Relaxed structures: NbMoS4

A uniaxial stress strained NbMoS4 along [1-100]. Positive strain is tensile. The atoms and the rest of the lattice relaxed, so that the only stress is the imposed one.

NbMoS4 (R3m), -0.8% uniaxial strain along [1-100], relaxed in PBE+D3(BJ) (VASP):
{"group": "Cm", "cell": {"a": 5.545, "b": 3.236, "c": 11.895, "beta": 98.78}, "sites": [["Mo", "2a", 0.4997, 0, 0.5002], ["Nb", "2a", 0.4995, 0.5, 0.0007], ["S", "2a", 0.2893, 0, 0.8651], ["S", "2a", 0.2908, 0.5, 0.3693], ["S", "2a", 0.3765, 0.5, 0.6308], ["S", "2a", 0.3781, 0, 0.1359]]}

NbMoS4 (R3m), +0.8% uniaxial strain along [1-100], relaxed in PBE+D3(BJ) (VASP):
{"group": "Cm", "cell": {"a": 5.634, "b": 3.22, "c": 11.883, "beta": 99.23}, "sites": [["Mo", "2a", 0.0004, 0.5, 0.5002], ["Nb", "2a", 0.0009, 0, 0.0007], ["S", "2a", 0.2876, 0, 0.8653], ["S", "2a", 0.2889, 0.5, 0.3695], ["S", "2a", 0.3773, 0.5, 0.6307], ["S", "2a", 0.379, 0, 0.1356]]}

NbMoS4 (R3m), +1.6% uniaxial strain along [1-100], relaxed in PBE+D3(BJ) (VASP):
{"group": "Cm", "cell": {"a": 5.679, "b": 3.213, "c": 11.877, "beta": 99.44}, "sites": [["Mo", "2a", 0.0007, 0.5, 0.5003], ["Nb", "2a", 0.0014, 0, 0.0007], ["S", "2a", 0.2867, 0, 0.8654], ["S", "2a", 0.2882, 0.5, 0.3697], ["S", "2a", 0.3777, 0.5, 0.6306], ["S", "2a", 0.3793, 0, 0.1354]]}

NbMoS4 (R3m), +1.6% uniaxial strain along [1-100], other dimensions held, relaxed in PBE+D3(BJ) (VASP):
{"group": "Cm", "cell": {"a": 5.679, "b": 3.227, "c": 11.896, "beta": 99.16}, "sites": [["Mo", "2a", 0.4994, 0, 0.4997], ["Nb", "2a", 0.4988, 0.5, 0.9993], ["S", "2a", 0.1219, 0.5, 0.865], ["S", "2a", 0.1236, 0, 0.3699], ["S", "2a", 0.2104, 0, 0.6299], ["S", "2a", 0.2118, 0.5, 0.1341]]}
